Relaxed structures: Mg4GeSiO8

Biaxial strain was applied to Mg4GeSiO8 in the (10-10) plane. Positive strain is tensile. The atoms and the rest of the lattice relaxed, so that the only stress is the imposed one.

Mg4GeSiO8 (P3m1), +0.75% biaxial strain in the (10-10) plane, relaxed in PBEsol (VASP):
{"group": "Cm", "cell": {"a": 10.277, "b": 6.013, "c": 4.907, "beta": 90.12}, "sites": [["Ge", "2a", 0.1674, 0.5, 0.9378], ["Mg", "2a", 0.0008, 0, 0.9924], ["Mg", "2a", 0.4983, 0, 0.5027], ["Mg", "4b", 0.2509, 0.2475, 0.5027], ["O", "2a", 0.1673, 0.5, 0.2912], ["O", "2a", 0.1868, 0, 0.2208], ["O", "2a", 0.3209, 0.5, 0.7658], ["O", "2a", 0.3326, 0, 0.7377], ["O", "4b", 0.0905, 0.272, 0.7663], ["O", "4b", 0.4053, 0.2159, 0.2208], ["Si", "2a", 0.3325, 0, 0.0717]]}

Mg4GeSiO8 (P3m1), +1.5% biaxial strain in the (10-10) plane, relaxed in PBEsol (VASP):
{"group": "Cm", "cell": {"a": 10.222, "b": 6.058, "c": 4.944, "beta": 90.23}, "sites": [["Ge", "2a", 0.1681, 0.5, 0.938], ["Mg", "2a", 0.0015, 0, 0.9915], ["Mg", "2a", 0.4983, 0, 0.5027], ["Mg", "4b", 0.2509, 0.2477, 0.5028], ["O", "2a", 0.168, 0.5, 0.2899], ["O", "2a", 0.1854, 0, 0.2206], ["O", "2a", 0.322, 0.5, 0.7657], ["O", "2a", 0.3319, 0, 0.7394], ["O", "4b", 0.0908, 0.2736, 0.7665], ["O", "4b", 0.4048, 0.2144, 0.221], ["Si", "2a", 0.3318, 0, 0.0719]]}

Mg4GeSiO8 (P3m1), +2.25% biaxial strain in the (10-10) plane, relaxed in PBEsol (VASP):
{"group": "Cm", "cell": {"a": 10.171, "b": 6.103, "c": 4.98, "beta": 90.34}, "sites": [["Ge", "2a", 0.1687, 0.5, 0.9381], ["Mg", "2a", 0.0022, 0, 0.9904], ["Mg", "2a", 0.4983, 0, 0.5027], ["Mg", "4b", 0.251, 0.2479, 0.5028], ["O", "2a", 0.1686, 0.5, 0.2885], ["O", "2a", 0.184, 0, 0.2202], ["O", "2a", 0.323, 0.5, 0.7657], ["O", "2a", 0.3313, 0, 0.7411], ["O", "4b", 0.0912, 0.2752, 0.7666], ["O", "4b", 0.4043, 0.2129, 0.2212], ["Si", "2a", 0.331, 0, 0.0721]]}

Mg4GeSiO8 (P3m1), +2.25% biaxial strain in the (10-10) plane, other dimensions held, relaxed in PBEsol (VASP):
{"group": "Cm", "cell": {"a": 10.338, "b": 6.103, "c": 4.98, "beta": 90.0}, "sites": [["Ge", "2a", 0.1679, 0.5, 0.9375], ["Mg", "2a", 0.0016, 0, 0.9897], ["Mg", "2a", 0.4983, 0, 0.5027], ["Mg", "4b", 0.2509, 0.2478, 0.5026], ["O", "2a", 0.1678, 0.5, 0.2884], ["O", "2a", 0.1866, 0, 0.2206], ["O", "2a", 0.3207, 0.5, 0.766], ["O", "2a", 0.3321, 0, 0.7412], ["O", "4b", 0.0914, 0.2751, 0.7667], ["O", "4b", 0.4042, 0.2129, 0.2213], ["Si", "2a", 0.3319, 0, 0.0727]]}
